Relaxed structures: HfTi2NbSi8

Biaxial strain was applied to HfTi2NbSi8 in the (001) plane. Positive strain is tensile. Indices refer to the conventional cell of the ordered crystal (Amm2). The atoms and the rest of the lattice relaxed, so that the only stress is the imposed one.

HfTi2NbSi8 (Amm2), +1.5% biaxial strain in the (001) plane, relaxed in PBEsol (VASP):
{"group": "Amm2", "cell": {"a": 7.289, "b": 3.602, "c": 13.575}, "sites": [["Hf", "2a", 0, 0, 0.8969], ["Nb", "2b", 0.5, 0, 0.8929], ["Si", "2a", 0, 0, 0.2444], ["Si", "2a", 0, 0, 0.5626], ["Si", "2b", 0.5, 0, 0.2455], ["Si", "2b", 0.5, 0, 0.5678], ["Si", "4c", 0.251, 0, 0.7458], ["Si", "4c", 0.2556, 0, 0.447], ["Ti", "4c", 0.2514, 0, 0.1022]]}

HfTi2NbSi8 (Amm2), +3% biaxial strain in the (001) plane, relaxed in PBEsol (VASP):
{"group": "Amm2", "cell": {"a": 7.396, "b": 3.655, "c": 13.418}, "sites": [["Hf", "2a", 0, 0, 0.8978], ["Nb", "2b", 0.5, 0, 0.8942], ["Si", "2a", 0, 0, 0.2446], ["Si", "2a", 0, 0, 0.5633], ["Si", "2b", 0.5, 0, 0.2458], ["Si", "2b", 0.5, 0, 0.5674], ["Si", "4c", 0.2513, 0, 0.7458], ["Si", "4c", 0.2549, 0, 0.4461], ["Ti", "4c", 0.2519, 0, 0.1015]]}

HfTi2NbSi8 (Amm2), +4.5% biaxial strain in the (001) plane, relaxed in PBEsol (VASP):
{"group": "Amm2", "cell": {"a": 7.504, "b": 3.708, "c": 13.278}, "sites": [["Hf", "2a", 0, 0, 0.8986], ["Nb", "2b", 0.5, 0, 0.8953], ["Si", "2a", 0, 0, 0.2446], ["Si", "2a", 0, 0, 0.5638], ["Si", "2b", 0.5, 0, 0.2461], ["Si", "2b", 0.5, 0, 0.5671], ["Si", "4c", 0.2518, 0, 0.7458], ["Si", "4c", 0.2544, 0, 0.4454], ["Ti", "4c", 0.2525, 0, 0.1009]]}

HfTi2NbSi8 (Amm2), +4.5% biaxial strain in the (001) plane, other dimensions held, relaxed in PBEsol (VASP):
{"group": "Amm2", "cell": {"a": 7.504, "b": 3.708, "c": 13.733}, "sites": [["Hf", "2a", 0, 0, 0.897], ["Nb", "2b", 0.5, 0, 0.8931], ["Si", "2a", 0, 0, 0.2449], ["Si", "2a", 0, 0, 0.5613], ["Si", "2b", 0.5, 0, 0.2463], ["Si", "2b", 0.5, 0, 0.566], ["Si", "4c", 0.2517, 0, 0.7462], ["Si", "4c", 0.2554, 0, 0.4469], ["Ti", "4c", 0.252, 0, 0.1026]]}
